Crystal record: BeSnPAs (I212121)

The starting structure is a calculated one from the Open Quantum Materials Database.

We optimised the atoms and lattice with plane-wave HSE06 in our DFT code, keeping the symmetry. We then ran TPSS (VASP) on the result. For comparison we relaxed it with r2SCAN (our DFT code) and the machine-learned potential PET-MAD-S 1.6.

Computing times, on virtual CPUs of a shared AMD EPYC server
Method | k-points | One run
HSE06 (our DFT code) | 6×6×6 | 2.1 min on 4 CPUs
r2SCAN (our DFT code) | 6×6×6 | 1.7 min on 1 CPU
TPSS (VASP) | 6×6×6 | not given
HSE03 (our DFT code) | 3×3×3 | 74 s on 1 CPU
PET-MAD-S 1.6 | n/a | under 1 s on 1 CPU
One run is the wall time to compute the 8-atom cell from scratch, at fixed geometry with those k-points, plus any analysis of its bands, orbitals and charges, which differs between methods. Semilocal runs correct the energies, forces and stresses of HSE03 (our DFT code) for a coarse k-mesh, and a single run's time leaves them out.

The formation energy's elemental references include orthorhombic P.

The crystal is orthorhombic (I212121). Its primitive cell in POSCAR format:
BeSnPAs
1.0
-2.7478 2.747 5.5298
2.7478 -2.747 5.5298
2.7478 2.747 -5.5298
Be P As Sn
2 2 2 2
Direct
0.8822 0.1322 0.75
0.6178 0.3678 0.25
0.75 0.4528 0.7028
0.25 0.0472 0.7972
0.9428 0.25 0.1928
0.5572 0.75 0.3072
0.3769 0.6269 0.75
0.1231 0.8731 0.25

Be has 2 As at 2.27 and 2 P at 2.20 Å; Sn has 2 As at 2.59 and 2 P at 2.53 Å.

Property | Method and value
Band gap (eV) | HSE06 gives 1.37, r2SCAN gives 0.99, TPSS gives 0.83
Formation energy (eV/atom) | HSE06 gives −0.272, r2SCAN gives −0.272, PET-MAD-S 1.6 gives −0.271
Volume per atom (Å³) | HSE06 gives 20.87, r2SCAN gives 21.03, PET-MAD-S 1.6 gives 21.09
Bulk modulus (GPa) | PET-MAD-S 1.6 gives 69
Harmonic-mean electron mass (m_e) | r2SCAN gives 0.315, TPSS gives 0.316
Harmonic-mean hole mass (m_e) | r2SCAN gives 0.20, TPSS gives 0.20
Shear modulus (GPa) | PET-MAD-S 1.6 gives 45
Debye temperature from elasticity (K) | PET-MAD-S 1.6 gives 375

In HSE06 the gap is indirect.

At 0 K, HSE06 finds no imaginary vibration at the zone centre.